NaIrSi3 (I4mm)

This crystal was modelled from LaIrSi3 (I4mm) by replacing La by Na.

How was it computed?
We optimised the atoms and lattice with plane-wave PBEsol in VASP, keeping the symmetry. For comparison we relaxed it with the machine-learned potential SevenNet-0.

Computing times, on virtual CPUs of a shared server
Method | k-points | One run
PBEsol (VASP) | 9×9×9 | 43 s on 1 CPU
LAK (VASP) | 9×9×9 | 2.1 min on 1 CPU
SevenNet-0 | n/a | under 1 s on 1 CPU
One run is the wall time to compute the 5-atom cell from scratch, at fixed geometry with those k-points, plus any analysis of its bands, orbitals and charges, which differs between methods.

PBEsol: This metal's shear constants change too much with the k-mesh or smearing to give. The plasma energy is the unscreened one, from the bands' slopes on the Fermi surface, which was sampled on a fine grid of its own, and not on the k-mesh. It is not the plasmon's energy, which is shifted by transitions between bands. Among metals that have been measured, Drude fits to optical data mostly come within 10% of such values for simple and noble metals. They are up to about 40% lower for transition metals and their compounds, and lower still for strongly correlated ones. The mean over directions is a root mean square. Spin-orbit coupling can matter with Ir: in tests on metals with 5d elements, it lowered the plasma energy by 5% typically and 17% at most. The product ρλ of resistivity and mean free path follows from the Fermi surface alone, which was sampled on a fine grid of its own, and not on the k-mesh. It assumes one mean free path λ for all electrons, and gives neither ρ nor λ by itself. The smaller it is, the less resistivity a thin film's or wire's surfaces add. As a guide to real films it is rough: among metals that have been measured, fits to resistivity against thickness match it for some, and are larger for most, at times tenfold. The mean over directions is a harmonic one, and can be far from the value in any one direction: here the values in the basal plane and along c differ by a factor of up to 2.0. Spin-orbit coupling can matter with Ir: in tests on W and Pt, it raised ρλ by 10 to 25%.

What does the calculation predict?
Property | Method and value
Formation energy (eV/atom) | PBEsol gives −0.285, SevenNet-0 gives −0.358
Volume per atom (Å³) | PBEsol gives 16.67, SevenNet-0 gives 17.29
Drude plasma energy (mean over directions), in eV | PBEsol gives 5.31
Resistivity times mean free path, ρλ (mean over directions), in 10⁻¹⁶ Ω m² | PBEsol gives 12.5

It has no band gap in PBEsol, and the states at the Fermi level are mainly Ir d and Si p.

What is known of its stability?
At 0 K, SevenNet-0 finds no imaginary vibration in a supercell of 40 atoms.

Where are the atoms?
The crystal is tetragonal (I4mm). Its primitive cell in extended XYZ format, in Å:
5
Lattice="0 -4.0126 0 -4.0126 0 0 2.0063 -2.0063 -5.1755" pbc="T T T"
Si 0 -2.006 -2.717
Si -2.006 -4.013 -2.717
Si 0 -4.013 -4.231
Na 0 -4.013 -0.144
Ir -2.006 -2.006 -1.467